Relaxed structures: Lu

Hydrostatic pressure was applied to Lu. The atoms and the lattice relaxed at each pressure.

Lu (P63/mmc), relaxed in PBE+D3 (CP2K):
{"group": "P6_3/mmc", "cell": {"a": 3.455, "c": 5.358}, "sites": [["Lu", "2c", "1/3", "2/3", 0.25]]}

Lu (P63/mmc), at 0.5 GPa, relaxed in PBEsol (VASP):
{"group": "P6_3/mmc", "cell": {"a": 3.435, "c": 5.335}, "sites": [["Lu", "2c", "1/3", "2/3", 0.25]]}

Lu (P63/mmc), at 0.5 GPa, relaxed in PBE (GPAW):
{"group": "P6_3/mmc", "cell": {"a": 3.494, "c": 5.45}, "sites": [["Lu", "2c", "1/3", "2/3", 0.25]]}

Lu (P63/mmc), at 0.5 GPa, relaxed in PBE+D3 (CP2K):
{"group": "P6_3/mmc", "cell": {"a": 3.444, "c": 5.34}, "sites": [["Lu", "2c", "1/3", "2/3", 0.25]]}

Lu (P63/mmc), at 1 GPa, relaxed in PBEsol (VASP):
{"group": "P6_3/mmc", "cell": {"a": 3.425, "c": 5.318}, "sites": [["Lu", "2c", "1/3", "2/3", 0.25]]}

Lu (P63/mmc), at 1 GPa, relaxed in PBE (GPAW):
{"group": "P6_3/mmc", "cell": {"a": 3.483, "c": 5.431}, "sites": [["Lu", "2c", "1/3", "2/3", 0.25]]}

Lu (P63/mmc), at 1 GPa, relaxed in PBE+D3 (CP2K):
{"group": "P6_3/mmc", "cell": {"a": 3.433, "c": 5.322}, "sites": [["Lu", "2c", "1/3", "2/3", 0.25]]}

Lu (P63/mmc), at 1.5 GPa, relaxed in PBEsol (VASP):
{"group": "P6_3/mmc", "cell": {"a": 3.414, "c": 5.301}, "sites": [["Lu", "2c", "1/3", "2/3", 0.25]]}

Lu (P63/mmc), at 1.5 GPa, relaxed in PBE (GPAW):
{"group": "P6_3/mmc", "cell": {"a": 3.472, "c": 5.412}, "sites": [["Lu", "2c", "1/3", "2/3", 0.25]]}

Lu (P63/mmc), at 1.5 GPa, relaxed in PBE+D3 (CP2K):
{"group": "P6_3/mmc", "cell": {"a": 3.423, "c": 5.305}, "sites": [["Lu", "2c", "1/3", "2/3", 0.25]]}
